Computed properties of MgV4GaC2 (P-6m2)

The starting structure is a calculated one from the Open Quantum Materials Database.

r2SCAN: meta-GGA DFT, gave the structure
HSE06: hybrid DFT, relaxed for itself
PBEsol: plane-wave DFT, relaxed for itself

Computing times, on virtual CPUs of a shared AMD EPYC server
Method | k-points | One run
r2SCAN | 16×16×3 | 61 s on 1 CPU
PBEsol | 16×16×3 | 37 s on 1 CPU
r2SCAN+SOC | 16×16×3 | 2.2 min on 1 CPU
HSE06 | 13×13×3 | 50 s on 6 CPUs
One run is the wall time to compute the 8-atom cell from scratch, at fixed geometry with those k-points, plus any analysis of its bands, orbitals and charges, which differs between methods.

The formation energy's elemental references include diamond-cubic C. The resistivity is only the part that phonons cause in a perfect, ordered crystal, by the Boltzmann equation with harmonic phonons and no thermal expansion. In tests, half of 74 compounds measured 1.1 to 2 times r2SCAN's value, or 1.2 to 2.1 times PBEsol's, in part from their defects. A quarter measured more, carbides often several times as much, and a few about a third less than was computed. The mean over directions is the inverse of the mean conductivity, and is near a polycrystal's value. HSE06 tends to make a metal's bands too wide and its moments too large, so a GGA is often nearer to measurement. The density of states is a broadened average over interpolated bands, and can be 20% or more from the value at the Fermi level itself.

The crystal is hexagonal, P-6m2 (No. 187), with a = 2.935 Å, c = 13.389 Å. Its sites are C 2h (1/3, 2/3, 0.2607); Mg 1e (2/3, 1/3, 0); V 2i (2/3, 1/3, 0.3435), 2g (0, 0, 0.1821); Ga 1b (0, 0, 1/2).

Property | r2SCAN | HSE06 | PBEsol
Formation energy (eV/atom) | −0.475 | −0.493 | −0.452
Volume per atom (Å³) | 12.49 | 12.27 | 12.28
Resistivity from phonons at 300 K (mean over directions), in μΩ cm | 42.2 | n/a | 34.7
Bulk modulus (GPa) | n/a | n/a | 151
Density of states at E_F (states/eV per atom) | 0.54 | 0.36 | 0.54
Shear modulus (GPa) | n/a | n/a | 109

It has no band gap in r2SCAN, and the states at the Fermi level are mainly V d. It has none in HSE06 either.

At 0 K, r2SCAN finds no imaginary vibration in a supercell of 400 atoms.